Relaxed structures: Ba2Ag2Se3

One point defect at a time was put into Ba2Ag2Se3: Se vacancy (3-fold site); Ag-on-Se antisite (4-fold site); Ag vacancy (site 2 of 2). The perfect cell has 28 atoms. Its lattice was held, and the atoms relaxed.

Ba2Ag2Se3 (P-1), relaxed in r2SCAN:
{"group": "P-1", "cell": {"a": 4.415, "b": 8.476, "c": 11.399, "alpha": 80.6, "beta": 78.84, "gamma": 74.91}, "sites": [["Ag", "2i", 0.04, 0.2522, 0.6678], ["Ag", "2i", 0.4143, 0.504, 0.6674], ["Ba", "2i", 0.2638, 0.1321, 0.3402], ["Ba", "2i", 0.4008, 0.2447, 0.9537], ["Se", "2i", 0.0856, 0.9885, 0.8403], ["Se", "2i", 0.1633, 0.4927, 0.1806], ["Se", "2i", 0.3865, 0.7503, 0.4767]]}

Ba2Ag2Se3 (P-1), relaxed in PBEsol:
{"group": "P-1", "cell": {"a": 4.346, "b": 8.332, "c": 11.185, "alpha": 80.72, "beta": 78.8, "gamma": 74.88}, "sites": [["Ag", "2i", 0.0401, 0.2515, 0.6682], ["Ag", "2i", 0.4118, 0.5063, 0.6703], ["Ba", "2i", 0.264, 0.1306, 0.3413], ["Ba", "2i", 0.4013, 0.2445, 0.9527], ["Se", "2i", 0.0846, 0.9896, 0.8412], ["Se", "2i", 0.1644, 0.4908, 0.1804], ["Se", "2i", 0.3884, 0.7468, 0.4765]]}

A neutral Se vacancy (3-fold site) in Ba2Ag2Se3 (P-1), 28-atom cell, relaxed in r2SCAN:
27
Lattice="-8.1838 2.2073 -0.0242 0 8.8292 0 -1.2999 -2.2073 -11.1078" pbc="T T T"
Ba -3.317 0.053 -10.594
Ba -3.099 4.438 -10.484
Se -9.132 8.85 -9.389
Se -9.157 4.44 -9.35
Se -5.217 6.617 -9.178
Se -5.207 2.29 -9.117
Ag -2.942 6.604 -7.477
Ag -4.991 0.029 -7.434
Ag -2.937 2.229 -7.419
Ba -7.923 2.23 -7.345
Ag -5.023 4.439 -7.285
Ba -7.922 6.652 -7.349
Se -2.685 -0.042 -5.887
Se -2.716 4.439 -5.832
Se -6.906 4.442 -5.297
Se -6.688 8.89 -5.291
Ag -4.449 7.62 -4.231
Ba -1.332 6.619 -3.858
Ba -1.689 2.182 -3.796
Ag -6.427 2.307 -3.736
Ag -4.368 4.915 -3.449
Ag -6.637 6.428 -3.366
Se -4.337 2.503 -1.966
Se -0.382 0.003 -1.778
Se -0.47 4.432 -1.725
Ba -6.189 8.948 -0.739
Ba -6.378 4.43 -0.46

A neutral Se vacancy (3-fold site) in Ba2Ag2Se3 (P-1), 28-atom cell, relaxed in PBEsol:
27
Lattice="-8.0436 2.1732 -0.0135 0 8.693 0 -1.2637 -2.1732 -10.8992" pbc="T T T"
Ba -3.234 0.05 -10.371
Ba -3.043 4.366 -10.287
Se -8.998 4.373 -9.161
Se -8.976 8.713 -9.215
Se -5.135 6.518 -8.984
Se -5.115 2.245 -8.933
Ag -4.909 0.015 -7.294
Ag -2.873 2.2 -7.273
Ag -2.853 6.505 -7.333
Ba -7.778 2.189 -7.188
Ag -4.941 4.387 -7.203
Ba -7.797 6.556 -7.183
Se -2.634 -0.035 -5.774
Se -2.698 4.377 -5.707
Se -6.748 4.372 -5.194
Se -6.548 8.753 -5.156
Ag -4.345 7.499 -4.145
Ba -1.305 6.515 -3.772
Ba -1.635 2.156 -3.727
Ag -6.364 2.275 -3.626
Ag -4.292 4.796 -3.401
Ag -6.549 6.34 -3.344
Se -4.244 2.469 -1.931
Se -0.346 0.013 -1.734
Se -0.442 4.362 -1.672
Ba -6.068 8.799 -0.737
Ba -6.256 4.376 -0.458

A neutral Ag-on-Se antisite (4-fold site) in Ba2Ag2Se3 (P-1), 28-atom cell, spin-polarized, relaxed in r2SCAN:
28
Lattice="-8.1838 2.2073 -0.0242 0 8.8292 0 -1.2999 -2.2073 -11.1078" pbc="T T T"
Ba -3.245 0.001 -10.631
Ba -3.224 4.412 -10.612
Se -9.204 4.401 -9.364
Se -9.196 8.836 -9.359
Se -5.221 6.564 -9.175
Se -5.232 2.268 -9.141
Ag -5.065 -0.008 -7.657
Ba -8.011 2.229 -7.364
Ag -2.978 2.184 -7.421
Ag -4.997 4.422 -7.401
Ba -7.973 6.591 -7.405
Ag -2.96 6.646 -7.429
Se -2.842 -0.004 -5.801
Se -2.706 4.422 -5.829
Ag -6.517 8.828 -5.367
Se -6.744 4.416 -5.264
Ba -1.533 2.205 -3.795
Ba -1.53 6.627 -3.783
Ag -4.476 4.415 -3.706
Ag -6.516 2.158 -3.629
Ag -6.507 6.665 -3.63
Ag -4.537 8.831 -3.527
Se -4.224 2.264 -1.958
Se -4.201 6.571 -1.971
Se -0.327 0.015 -1.774
Se -0.313 4.403 -1.779
Ba -6.248 8.829 -0.571
Ba -6.244 4.418 -0.504

A neutral Ag-on-Se antisite (4-fold site) in Ba2Ag2Se3 (P-1), 28-atom cell, spin-polarized, relaxed in PBEsol:
28
Lattice="-8.0436 2.1732 -0.0135 0 8.693 0 -1.2637 -2.1732 -10.8992" pbc="T T T"
Ba -3.179 -0.001 -10.411
Ba -3.15 4.346 -10.4
Se -9.047 4.335 -9.192
Se -9.036 8.702 -9.181
Se -5.151 2.227 -8.969
Se -5.142 6.465 -8.991
Ag -4.96 -0.002 -7.503
Ag -2.905 2.162 -7.291
Ag -4.925 4.35 -7.296
Ag -2.891 6.535 -7.293
Ba -7.876 2.199 -7.199
Ba -7.835 6.49 -7.239
Se -2.816 0.001 -5.698
Se -2.684 4.349 -5.72
Se -6.59 4.347 -5.161
Ag -6.426 8.692 -5.236
Ba -1.484 2.169 -3.735
Ba -1.488 6.524 -3.734
Ag -4.359 4.347 -3.599
Ag -6.402 2.178 -3.544
Ag -6.393 6.514 -3.545
Ag -4.411 8.694 -3.458
Se -4.144 2.215 -1.933
Se -4.122 6.479 -1.937
Se -0.304 0.009 -1.726
Se -0.296 4.337 -1.735
Ba -6.142 8.688 -0.566
Ba -6.144 4.348 -0.487

A neutral Ag vacancy (site 2 of 2) in Ba2Ag2Se3 (P-1), 28-atom cell, relaxed in r2SCAN:
27
Lattice="-8.1838 2.2073 -0.0242 0 8.8292 0 -1.2999 -2.2073 -11.1078" pbc="T T T"
Ba -3.215 4.41 -10.622
Ba -3.28 0.005 -10.467
Se -9.149 4.418 -9.306
Se -9.165 8.828 -9.331
Se -5.186 2.289 -9.163
Se -5.185 6.537 -9.175
Ag -4.985 4.414 -7.47
Ag -2.999 2.173 -7.419
Ag -3.013 6.66 -7.415
Ba -7.869 2.169 -7.337
Ba -7.853 6.664 -7.348
Se -2.722 0.002 -5.887
Se -2.726 4.413 -5.854
Se -6.723 4.415 -5.293
Se -6.824 8.83 -5.186
Ba -1.521 2.189 -3.787
Ba -1.543 6.641 -3.775
Ag -4.476 8.834 -3.823
Ag -6.579 2.213 -3.683
Ag -4.455 4.405 -3.698
Ag -6.605 6.615 -3.694
Se -4.272 2.199 -2.051
Se -4.302 6.629 -2.079
Se -0.315 0.017 -1.744
Se -0.332 4.397 -1.746
Ba -6.242 4.428 -0.501
Ba -6.222 8.814 -0.536

A neutral Ag vacancy (site 2 of 2) in Ba2Ag2Se3 (P-1), 28-atom cell, relaxed in PBEsol:
27
Lattice="-8.0436 2.1732 -0.0135 0 8.693 0 -1.2637 -2.1732 -10.8992" pbc="T T T"
Ba -3.151 4.34 -10.411
Ba -3.208 0.005 -10.265
Se -9.006 8.689 -9.156
Se -8.987 4.353 -9.132
Se -5.098 2.243 -8.982
Se -5.096 6.445 -8.996
Ag -2.92 2.152 -7.29
Ag -4.917 4.346 -7.345
Ag -2.931 6.543 -7.289
Ba -7.746 2.139 -7.181
Ba -7.723 6.56 -7.189
Se -2.707 0 -5.787
Se -2.699 4.346 -5.74
Se -6.574 4.346 -5.187
Se -6.673 8.696 -5.084
Ba -1.483 2.152 -3.735
Ba -1.503 6.542 -3.716
Ag -4.379 8.697 -3.71
Ag -6.467 2.182 -3.599
Ag -4.357 4.338 -3.593
Ag -6.494 6.511 -3.612
Se -4.179 2.161 -2.006
Se -4.212 6.531 -2.03
Se -0.3 0.021 -1.701
Se -0.32 4.326 -1.707
Ba -6.134 4.36 -0.497
Ba -6.122 8.678 -0.53
